Orthorhombic SrNiGeO4 from first principles

The starting structure is that of CaMnSiO4 (Pnma), with Mn replaced by Ni, Si replaced by Ge, and Ca replaced by Sr.

VASP relaxed the atoms and the lattice in PBE+U, with PBE PAW potentials (O, Ni_pv, Ge_d, Sr_sv), a 520 eV cutoff, Gaussian smearing of 0.05 eV, U = 6.2 eV on Ni d and 2×4×5 k-points along the computed cell's own vectors. r2SCAN was run once at that geometry, with no U, from the same starting spins. The spins are collinear and spin–orbit coupling is left out, so no moment has an orbital part. An atom's moment is the part within a sphere round it, so the atoms' moments needn't add up to the cell's. In a test, such moments on V to Ni lay typically 0.2 to 0.4 μB from measured ordered moments. In a test, a search of spin orders like the one below ended with antiparallel spins for three in four known antiferromagnets, and with parallel ones for seven in eight ferromagnets.

Computing times, on virtual CPUs of a shared Intel Xeon server
Method | k-points | Work | Runs | Total CPU time
PBE+U (VASP) | 2×4×5 | 1 cell of 28 atoms, relaxed | 6 | 8.2 h
r2SCAN (VASP) | 2×4×5 | 1 cell of 28 atoms, fixed geometry | 1 | 2.4 h
A total includes any relaxation, mostly from another method's geometry, and further runs for band edges, spin states, other properties or references, whose cells and meshes can differ.

The PBE+U formation energy is against the pure elements, each relaxed by the same method but with no U on Ni. It includes the fitted corrections of Wang et al. (2021) that the Materials Project uses: −0.687 eV for each O and −2.541 eV for each Ni. In a test on known compounds, such values lay typically 0.05 eV per atom from measured enthalpies, and over 0.18 in one case of ten. It doesn't show whether the crystal is stable against other compounds.

The crystal is orthorhombic (Pnma). Its 28-atom cell in fractional coordinates:
a, b, c = 11.858, 6.666, 5.055 Å; α, β, γ = 90°, 90°, 90°
O 0.1374 0.538 0.7359
O 0.8626 0.462 0.2641
O 0.3626 0.462 0.2359
O 0.8626 0.038 0.2641
O 0.6374 0.538 0.7641
O 0.1374 0.962 0.7359
O 0.6374 0.962 0.7641
O 0.3626 0.038 0.2359
O 0.4399 0.75 0.7278
O 0.5601 0.25 0.2722
O 0.0601 0.25 0.2278
O 0.9399 0.75 0.7722
O 0.0714 0.75 0.2372
O 0.9286 0.25 0.7628
O 0.4286 0.25 0.7372
O 0.5714 0.75 0.2628
Ni 0.5 0.5 0.5
Ni 0 0.5 0
Ni 0.5 0 0.5
Ni 0 0 0
Ge 0.0701 0.75 0.5863
Ge 0.9299 0.25 0.4137
Ge 0.4299 0.25 0.0863
Ge 0.5701 0.75 0.9137
Sr 0.2727 0.75 0.0266
Sr 0.7273 0.25 0.9734
Sr 0.2273 0.25 0.5266
Sr 0.7727 0.75 0.4734

Spin moments in μB, in the same order of atoms:
PBE+U: −0.02 −0.02 0.02 0.02 0.02 0.02 −0.02 −0.02 0.00 0.00 0.00 0.00 0.00 0.00 0.00 0.00 1.79 −1.79 −1.79 1.79 0.00 0.00 0.00 0.00 0.00 0.00 0.00 0.00
r2SCAN: −0.04 −0.04 0.04 0.04 0.04 0.04 −0.04 −0.04 0.00 0.00 0.00 0.00 0.00 0.00 0.00 0.00 1.68 −1.68 −1.68 1.68 0.00 0.00 0.00 0.00 0.00 0.00 0.00 0.00

Property | Method and value
Net spin moment of the 28-atom cell | PBE+U gives 0.00 μB, r2SCAN gives 0.00 μB
Formation energy | PBE+U gives −2.297 eV/atom
Volume | PBE+U gives 14.27 Å³ per atom

In PBE+U the state given has antiparallel spins that cancel, and a gap at the computed k-points. Its spins started with sizes of 3 μB on Ni. The crystal was first relaxed from a start with parallel spins, and two other patterns of signs were then tried at that geometry. The lower lay 2 meV per atom of Ni below the first state, so it was relaxed in its turn and is the one given. The first had parallel spins, with a net moment of 8.00 μB for this cell. So small a difference leaves the true order open. The relaxation kept the symmetry of the atoms and their starting spins. Any distortions of under 0.02 Å were then averaged out.